Orthorhombic SrEuSiGe3 from first principles

SrEuSiGe3 was built from SrEuGe4 (I-4m2; itself made from SrEuSi4 by substitution) by replacing 25% of the Ge by Si in an ordered pattern.

How was it computed?
We optimised the atoms and lattice with plane-wave PBEsol in VASP, keeping the symmetry. We then ran r2SCAN (VASP) on the result. For comparison we relaxed it with the machine-learned potential PET-OMat-S.

Computing times, on virtual CPUs of a shared Intel Xeon server
Method | k-points | One run
PBEsol (VASP) | 8×8×8 | 4.2 min on 12 CPUs
r2SCAN (VASP) | 8×8×8 | 12 min on 6 CPUs
PET-OMat-S | n/a | under 1 s on 1 CPU
One run is the wall time to compute the 6-atom cell from scratch, at fixed geometry with those k-points, plus any analysis of its bands, orbitals and charges, which differs between methods.

PBEsol: Without U the 4f levels lie too near the Fermi level. r2SCAN: Without U the 4f levels lie too near the Fermi level. The spins were started parallel, and another order may lie lower.

Where are the atoms?
The crystal is orthorhombic (Imm2). Its primitive cell in POSCAR format:
SrEuSiGe3
1.0
0 -4.4682 0
-4.3649 0 0
2.1824 -2.2341 -7.0468
Si Ge Sr Eu
1 3 1 1
Direct
0.6671 0.8329 0.6658
0.5879 0.4121 0.8242
0.8319 0.6681 0.3362
0.4133 0.5867 0.1734
0.001 0.999 0.9979
0.2487 0.2513 0.5025

What is known of its stability?
At 0 K, PET-OMat-S finds no imaginary vibration in a supercell of 24 atoms. Its PBEsol energy of mixing from SrEuGe4 and SrEuSi4 in the I-4m2 structure is +5 meV/atom.

What does the calculation predict?
Property | Method and value
Formation energy (eV/atom) | PBEsol gives −0.545, PET-OMat-S gives −0.477
Spin moment per atom (μB) | PBEsol gives 1.13, r2SCAN gives 1.14
Volume per atom (Å³) | PBEsol gives 22.91, PET-OMat-S gives 24.26
Bulk modulus (GPa) | PET-OMat-S gives 48

It has no band gap in PBEsol, and the states at the Fermi level are mainly Eu f.